Relaxed structures: CdIn

Biaxial strain was applied to CdIn in the (001) plane. Positive strain is tensile. Indices refer to the conventional cell of the ordered crystal (P21/m). On the cubic axes of the simpler crystal in which Cd and In aren't told apart, (001) is of the type {110}. The atoms and the rest of the lattice relaxed, so that the only stress is the imposed one.

CdIn (Pmmn), relaxed in PBEsol (GPAW):
{"group": "Pmmn", "origin": 2, "cell": {"a": 3.22, "b": 4.41, "c": 6.466}, "sites": [["Cd", "2a", 0.25, 0.25, 0.615], ["In", "2a", 0.25, 0.25, 0.1324]]}

CdIn (Pmmn), -1.5% biaxial strain in the (001) plane, relaxed in PBEsol (GPAW):
{"group": "P2_1/m", "cell": {"a": 3.173, "b": 4.338, "c": 6.629, "beta": 90.02}, "sites": [["Cd", "2e", 0.25, 0.25, 0.3866], ["In", "2e", 0.2501, 0.25, 0.8664]]}

CdIn (Pmmn), -3% biaxial strain in the (001) plane, relaxed in PBEsol (GPAW):
{"group": "P2_1/m", "cell": {"a": 3.125, "b": 4.272, "c": 6.882, "beta": 90.04}, "sites": [["Cd", "2e", 0.2499, 0.25, 0.3876], ["In", "2e", 0.25, 0.25, 0.8651]]}

CdIn (Pmmn), -4.5% biaxial strain in the (001) plane, relaxed in PBEsol (GPAW):
{"group": "P2_1/m", "cell": {"a": 3.076, "b": 4.206, "c": 7.077, "beta": 90.04}, "sites": [["Cd", "2e", 0.2505, 0.25, 0.388], ["In", "2e", 0.2494, 0.25, 0.8638]]}

CdIn (Pmmn), -4.5% biaxial strain in the (001) plane, other dimensions held, relaxed in PBEsol (GPAW):
{"group": "P2_1/m", "cell": {"a": 3.076, "b": 4.206, "c": 6.471, "beta": 90.06}, "sites": [["Cd", "2e", 0.2499, 0.25, 0.3847], ["In", "2e", 0.2499, 0.25, 0.8671]]}
